Relaxed structures: Rh2Co3Ni

A uniaxial stress strained Rh2Co3Ni along [001]. Positive strain is tensile. Indices refer to the conventional cell of the ordered crystal (C2/m). The atoms and the rest of the lattice relaxed, so that the only stress is the imposed one.

Rh2Co3Ni (C2/m), spin-polarized, relaxed in HSE12s:
{"group": "C2/m", "cell": {"a": 8.53, "b": 2.733, "c": 7.579, "beta": 114.03}, "sites": [["Co", "2b", 0, 0.5, 0], ["Co", "4i", 0.1667, 0, 0.8253], ["Ni", "2d", 0, 0.5, 0.5], ["Rh", "4i", 0.163, 0, 0.3316]]}

Rh2Co3Ni (C2/m), spin-polarized, relaxed in HSE06:
{"group": "C2/m", "cell": {"a": 8.542, "b": 2.688, "c": 7.383, "beta": 114.56}, "sites": [["Co", "2b", 0, 0.5, 0], ["Co", "4i", 0.1654, 0, 0.8297], ["Ni", "2d", 0, 0.5, 0.5], ["Rh", "4i", 0.1665, 0, 0.3311]]}

Rh2Co3Ni (C2/m), -1% uniaxial strain along [001], spin-polarized, relaxed in r2SCAN:
{"group": "C2/m", "cell": {"a": 8.447, "b": 2.613, "c": 7.143, "beta": 114.25}, "sites": [["Co", "2b", 0, 0.5, 0], ["Co", "4i", 0.1669, 0, 0.842], ["Ni", "2d", 0, 0.5, 0.5], ["Rh", "4i", 0.1645, 0, 0.3241]]}

Rh2Co3Ni (C2/m), -1% uniaxial strain along [001], spin-polarized, relaxed in PBEsol:
{"group": "C2/m", "cell": {"a": 8.39, "b": 2.584, "c": 7.046, "beta": 114.16}, "sites": [["Co", "2b", 0, 0.5, 0], ["Co", "4i", 0.1673, 0, 0.8439], ["Ni", "2d", 0, 0.5, 0.5], ["Rh", "4i", 0.1654, 0, 0.3245]]}

Rh2Co3Ni (C2/m), -1% uniaxial strain along [001], spin-polarized, relaxed in HSE12s:
{"group": "C2/m", "cell": {"a": 8.59, "b": 2.757, "c": 7.484, "beta": 113.51}, "sites": [["Co", "2b", 0, 0.5, 0], ["Co", "4i", 0.1675, 0, 0.8241], ["Ni", "2d", 0, 0.5, 0.5], ["Rh", "4i", 0.1601, 0, 0.3312]]}

Rh2Co3Ni (C2/m), -1% uniaxial strain along [001], spin-polarized, relaxed in HSE06:
{"group": "C2/m", "cell": {"a": 8.561, "b": 2.697, "c": 7.315, "beta": 114.32}, "sites": [["Co", "2b", 0, 0.5, 0], ["Co", "4i", 0.1651, 0, 0.8297], ["Ni", "2d", 0, 0.5, 0.5], ["Rh", "4i", 0.1667, 0, 0.3307]]}

Rh2Co3Ni (C2/m), +1% uniaxial strain along [001], spin-polarized, relaxed in r2SCAN:
{"group": "C2/m", "cell": {"a": 8.422, "b": 2.597, "c": 7.288, "beta": 114.84}, "sites": [["Co", "2b", 0, 0.5, 0], ["Co", "4i", 0.1679, 0, 0.842], ["Ni", "2d", 0, 0.5, 0.5], ["Rh", "4i", 0.164, 0, 0.3246]]}

Rh2Co3Ni (C2/m), +1% uniaxial strain along [001], spin-polarized, relaxed in PBEsol:
{"group": "C2/m", "cell": {"a": 8.37, "b": 2.565, "c": 7.188, "beta": 114.8}, "sites": [["Co", "2b", 0, 0.5, 0], ["Co", "4i", 0.1683, 0, 0.8438], ["Ni", "2d", 0, 0.5, 0.5], ["Rh", "4i", 0.165, 0, 0.3249]]}

Rh2Co3Ni (C2/m), +1% uniaxial strain along [001], spin-polarized, relaxed in HSE12s:
{"group": "C2/m", "cell": {"a": 8.517, "b": 2.726, "c": 7.635, "beta": 114.26}, "sites": [["Co", "2b", 0, 0.5, 0], ["Co", "4i", 0.1669, 0, 0.8252], ["Ni", "2d", 0, 0.5, 0.5], ["Rh", "4i", 0.1628, 0, 0.3318]]}

Rh2Co3Ni (C2/m), +1% uniaxial strain along [001], spin-polarized, relaxed in HSE06:
{"group": "C2/m", "cell": {"a": 8.525, "b": 2.676, "c": 7.463, "beta": 114.79}, "sites": [["Co", "2b", 0, 0.5, 0], ["Co", "4i", 0.1658, 0, 0.8297], ["Ni", "2d", 0, 0.5, 0.5], ["Rh", "4i", 0.1665, 0, 0.3318]]}

Rh2Co3Ni (C2/m), +2% uniaxial strain along [001], spin-polarized, relaxed in r2SCAN:
{"group": "C2/m", "cell": {"a": 8.412, "b": 2.589, "c": 7.36, "beta": 115.13}, "sites": [["Co", "2b", 0, 0.5, 0], ["Co", "4i", 0.1684, 0, 0.8421], ["Ni", "2d", 0, 0.5, 0.5], ["Rh", "4i", 0.1638, 0, 0.3248]]}

Rh2Co3Ni (C2/m), +2% uniaxial strain along [001], spin-polarized, relaxed in PBEsol:
{"group": "C2/m", "cell": {"a": 8.361, "b": 2.557, "c": 7.259, "beta": 115.12}, "sites": [["Co", "2b", 0, 0.5, 0], ["Co", "4i", 0.1688, 0, 0.8437], ["Ni", "2d", 0, 0.5, 0.5], ["Rh", "4i", 0.1647, 0, 0.325]]}

Rh2Co3Ni (C2/m), +2% uniaxial strain along [001], spin-polarized, relaxed in HSE06:
{"group": "C2/m", "cell": {"a": 8.515, "b": 2.658, "c": 7.537, "beta": 114.9}, "sites": [["Co", "2b", 0, 0.5, 0], ["Co", "4i", 0.1664, 0, 0.8298], ["Ni", "2d", 0, 0.5, 0.5], ["Rh", "4i", 0.1669, 0, 0.3331]]}

Rh2Co3Ni (C2/m), +2% uniaxial strain along [001], other dimensions held, spin-polarized, relaxed in r2SCAN:
{"group": "C2/m", "cell": {"a": 8.463, "b": 2.604, "c": 7.36, "beta": 114.98}, "sites": [["Co", "2b", 0, 0.5, 0], ["Co", "4i", 0.1683, 0, 0.8418], ["Ni", "2d", 0, 0.5, 0.5], ["Rh", "4i", 0.1638, 0, 0.3247]]}

Rh2Co3Ni (C2/m), +2% uniaxial strain along [001], other dimensions held, spin-polarized, relaxed in PBEsol:
{"group": "C2/m", "cell": {"a": 8.408, "b": 2.574, "c": 7.259, "beta": 114.91}, "sites": [["Co", "2b", 0, 0.5, 0], ["Co", "4i", 0.1687, 0, 0.8438], ["Ni", "2d", 0, 0.5, 0.5], ["Rh", "4i", 0.1649, 0, 0.325]]}

Rh2Co3Ni (C2/m), +2% uniaxial strain along [001], other dimensions held, spin-polarized, relaxed in HSE12s:
{"group": "C2/m", "cell": {"a": 8.569, "b": 2.736, "c": 7.71, "beta": 114.4}, "sites": [["Co", "2b", 0, 0.5, 0], ["Co", "4i", 0.1671, 0, 0.8244], ["Ni", "2d", 0, 0.5, 0.5], ["Rh", "4i", 0.1618, 0, 0.3318]]}

Rh2Co3Ni (C2/m), +2% uniaxial strain along [001], other dimensions held, spin-polarized, relaxed in HSE06:
{"group": "C2/m", "cell": {"a": 8.571, "b": 2.686, "c": 7.536, "beta": 114.99}, "sites": [["Co", "2b", 0, 0.5, 0], ["Co", "4i", 0.1659, 0, 0.8286], ["Ni", "2d", 0, 0.5, 0.5], ["Rh", "4i", 0.1667, 0, 0.3327]]}
